Monoclinic MoSn3S6Se2 from first principles

MoSn3S6Se2 was modelled from HfSn3S6Se2 (C2/m; itself made from SnS2 by substitution) by replacing Hf by Mo.

r2SCAN: meta-GGA DFT (our DFT code), gave the structure
PBEsol: plane-wave DFT (our DFT code), relaxed for itself
PET-OMat-S: machine-learned potential, relaxed for itself
AM05: plane-wave DFT (VASP), at the r2SCAN geometry

Computing times, on virtual CPUs of a shared AMD EPYC server
Method | k-points | One run
r2SCAN (our DFT code) | 6×6×6 | 2.5 min on 1 CPU
r2SCAN (VASP) | 6×6×6 | not given
PBEsol (our DFT code) | 6×6×6 | 92 s on 1 CPU
AM05 (VASP) | 6×6×6 | not given
r2SCAN+SOC (our DFT code) | 6×6×6 | 3.1 min on 6 CPUs
HSE06 (our DFT code) | 3×3×3 | 80 s on 2 CPUs
PET-OMat-S | n/a | under 1 s on 1 CPU
One run is the wall time to compute the 12-atom cell from scratch, at fixed geometry with those k-points, plus any analysis of its bands, orbitals and charges, which differs between methods.

The formation energy's elemental references include the S8 molecule. The density of states is a broadened average over interpolated bands, and can be 20% or more from the value at the Fermi level itself.

Formation energy (eV/atom): r2SCAN gives −0.444, PBEsol gives −0.386, PET-OMat-S gives −0.364
Volume per atom (Å³): r2SCAN gives 24.10, PBEsol gives 23.40, PET-OMat-S gives 25.17
Bulk modulus (GPa): PBEsol gives 35, PET-OMat-S gives 32
Density of states within 0.4 eV of E_F (states/eV per atom): r2SCAN gives 0.47, PBEsol gives 0.51, AM05 gives 0.53
Shear modulus (GPa): PBEsol gives 21, PET-OMat-S gives 21
Debye temperature from elasticity (K): PBEsol gives 244, PET-OMat-S gives 247

It has no band gap in r2SCAN, and the states at the Fermi level are mainly Mo d and S p.

At 0 K, PBEsol finds it unstable, with imaginary vibration at the zone centre (down to 70i cm⁻¹).

The crystal is monoclinic, C2/m (No. 12), with a = 12.767 Å, b = 7.544 Å, c = 7.314 Å, β = 124.8°. Its sites are S 8j (0.4972, 0.228, 0.231), 4i (0.2527, 0, 0.250); Se 4i (0.2549, 0, 0.740); Sn 4e (1/4, 1/4, 0), 2d (0, 1/2, 1/2); Mo 2b (0, 1/2, 0).